Hexagonal TiCuPt from first principles

This crystal was derived from TiIrPt (P63/mmc) by replacing Ir by Cu.

We optimised the atoms and lattice with plane-wave r2SCAN in our DFT code, keeping the symmetry. For comparison we relaxed it with PBEsol (our DFT code).

Computing times, on virtual CPUs of a shared AMD EPYC server
Method | k-points | One run
r2SCAN (our DFT code) | 9×9×7 | 36 s on 1 CPU
PBEsol (our DFT code) | 9×9×7 | 18 s on 1 CPU
OFR2 (VASP) | 9×9×7 | not given
r2SCAN+rVV10 (VASP) | 9×9×7 | not given
HSE06 (our DFT code) | 7×7×6 | 32 s on 4 CPUs
One run is the wall time to compute the 6-atom cell from scratch, at fixed geometry with those k-points, plus any analysis of its bands, orbitals and charges, which differs between methods.

A machine-learned potential finds that this structure, once disturbed, distorts and gains at least 27 meV per atom. The plasma energy is the unscreened one, from the bands' slopes on the Fermi surface, which was sampled on a fine grid of its own, and not on the k-mesh. It is not the plasmon's energy, which is shifted by transitions between bands. Among metals that have been measured, Drude fits to optical data mostly come within 10% of such values for simple and noble metals. They are up to about 40% lower for transition metals and their compounds, and lower still for strongly correlated ones. The mean over directions is a root mean square, and can be far from the value in any one direction: here the values in the basal plane and along c differ by a factor of up to 1.6. Spin-orbit coupling can matter with Pt: in tests on metals with 5d elements, it lowered the plasma energy by 5% typically and 17% at most. The product ρλ of resistivity and mean free path follows from the Fermi surface alone, which was sampled on a fine grid of its own, and not on the k-mesh. It assumes one mean free path λ for all electrons, and gives neither ρ nor λ by itself. The smaller it is, the less resistivity a thin film's or wire's surfaces add. As a guide to real films it is rough: among metals that have been measured, fits to resistivity against thickness match it for some, and are larger for most, at times tenfold. The mean over directions is a harmonic one, and can be far from the value in any one direction: here the values in the basal plane and along c differ by a factor of up to 2.1. Spin-orbit coupling can matter with Pt: in tests on W and Pt, it raised ρλ by 10 to 25%.

Property | Method and value
Formation energy (eV/atom) | r2SCAN gives −0.615, PBEsol gives −0.557
Volume per atom (Å³) | r2SCAN gives 14.65, PBEsol gives 14.39
Drude plasma energy (mean over directions), in eV | r2SCAN gives 5.05, PBEsol gives 4.88
Resistivity times mean free path, ρλ (mean over directions), in 10⁻¹⁶ Ω m² | r2SCAN gives 9.6, PBEsol gives 9.7

It has no band gap in r2SCAN. It has none in HSE06 either.

At 0 K, PBEsol finds it unstable against strain.

data_TiCuPt
_symmetry_space_group_name_H-M 'P63/mmc'
_symmetry_Int_Tables_number 194
_cell_length_a 4.412
_cell_length_b 4.412
_cell_length_c 5.212
_cell_angle_alpha 90
_cell_angle_beta 90
_cell_angle_gamma 120
loop_
_atom_site_label
_atom_site_fract_x
_atom_site_fract_y
_atom_site_fract_z
Ti1 0.3333 0.6667 0.25
Cu1 0 0 0
Pt1 0.6667 0.3333 0.25